Relaxed structures: Ag2SnSTe2

In Ag2SnSTe2, one Te atom in 12 was replaced by Se or Bi. All runs used one cell of 36 atoms, in which the atoms and the lattice relaxed.

Ag2SnSTe2 (Cm), relaxed in PBEsol:
{"group": "Cm", "cell": {"a": 7.454, "b": 13.245, "c": 7.073, "beta": 90.11}, "sites": [["Ag", "4b", 0.1801, 0.1481, 0], ["Ag", "4b", 0.3202, 0.3518, 0.5002], ["S", "2a", 0.1546, 0.5, 0.3695], ["S", "2a", 0.3452, 0, 0.8695], ["Sn", "2a", 0.1579, 0.5, 0.0061], ["Sn", "2a", 0.3422, 0, 0.5058], ["Te", "4b", 0.1699, 0.1698, 0.3834], ["Te", "4b", 0.3299, 0.3301, 0.8835]]}

Se substituting for Te in Ag2SnSTe2 (Cm), 1 in 12, relaxed in PBEsol:
36
Lattice="0.0066 -7.4546 -7.0698 -6.6012 3.7123 -7.0478 6.5808 3.6925 -7.0393" pbc="T T T"
Te -2.248 -1.316 -18.478
S -0.045 2.512 -18.54
Te 2.252 -1.286 -18.441
S 0.012 -2.6 -15.009
Te -2.272 1.244 -14.964
S -0.009 4.837 -15.027
Te -4.344 -2.48 -14.928
Te 4.322 -2.477 -14.886
Te 2.223 1.198 -14.888
Ag -1.94 -1.345 -14.112
Sn -0.025 2.511 -14.07
Ag 1.933 -1.376 -13.962
S 0.007 -4.868 -11.508
S 0.032 2.547 -11.507
Se 2.167 -1.359 -11.368
Te -2.22 -1.259 -11.403
Te -4.35 2.446 -11.397
Te 4.329 2.407 -11.386
Ag 1.947 1.16 -10.65
Sn 0.054 -2.526 -10.575
Ag -4.64 -2.376 -10.561
Ag 4.529 -2.395 -10.636
Ag -1.933 1.348 -10.575
Sn 0.002 4.875 -10.516
S 0.011 -2.578 -8.008
Te -2.256 1.248 -7.874
Te 2.226 1.242 -7.927
Ag -1.943 -1.355 -7.058
Ag 4.622 2.346 -7.073
Sn 0.012 -4.902 -7.023
Ag 1.947 -1.341 -7.049
Ag -4.651 2.372 -7.032
Sn -0.005 2.521 -7.007
Sn 0.006 -2.561 -3.506
Ag -1.947 1.319 -3.49
Ag 1.938 1.331 -3.513

Bi substituting for Te in Ag2SnSTe2 (Cm), 1 in 12, relaxed in PBEsol:
36
Lattice="-0.0267 -7.4901 -7.1303 -6.5977 3.6678 -7.0735 6.6166 3.7103 -7.0689" pbc="T T T"
Te 2.159 -1.384 -18.558
Te -2.331 -1.295 -18.597
S -0.061 -2.677 -15.111
Te -4.383 -2.583 -15.071
S 0.01 4.76 -15.072
Te 4.334 -2.532 -15.028
Te -2.252 1.141 -15.008
Te 2.263 1.151 -14.954
Ag 1.889 -1.469 -14.189
Ag -2.026 -1.464 -14.124
Sn -0.009 2.438 -14.096
S -0.081 -4.88 -11.607
S -6.523 -1.159 -11.615
Bi 2.536 -1.208 -11.506
Te -4.361 2.436 -11.474
S -0.043 2.494 -11.52
Te 4.373 2.465 -11.467
Te -2.278 -1.38 -11.418
Sn 0.134 -2.496 -10.702
Ag -4.706 -2.521 -10.583
Ag 4.915 -2.483 -10.574
Ag -2.004 1.231 -10.622
Ag 1.968 1.403 -10.59
Sn -0.082 4.836 -10.561
S -0.029 -2.641 -8.072
Te -2.264 1.215 -7.908
Te 2.247 1.193 -7.906
Sn -0.012 -4.937 -7.12
Ag -1.943 -1.388 -7.108
Ag 1.908 -1.428 -7.102
Ag -4.679 2.323 -7.068
Ag 4.659 2.347 -7.09
Sn -0.01 2.485 -7.012
Ag 1.897 1.365 -3.57
Sn 0.006 -2.528 -3.51
Ag -1.983 1.362 -3.532
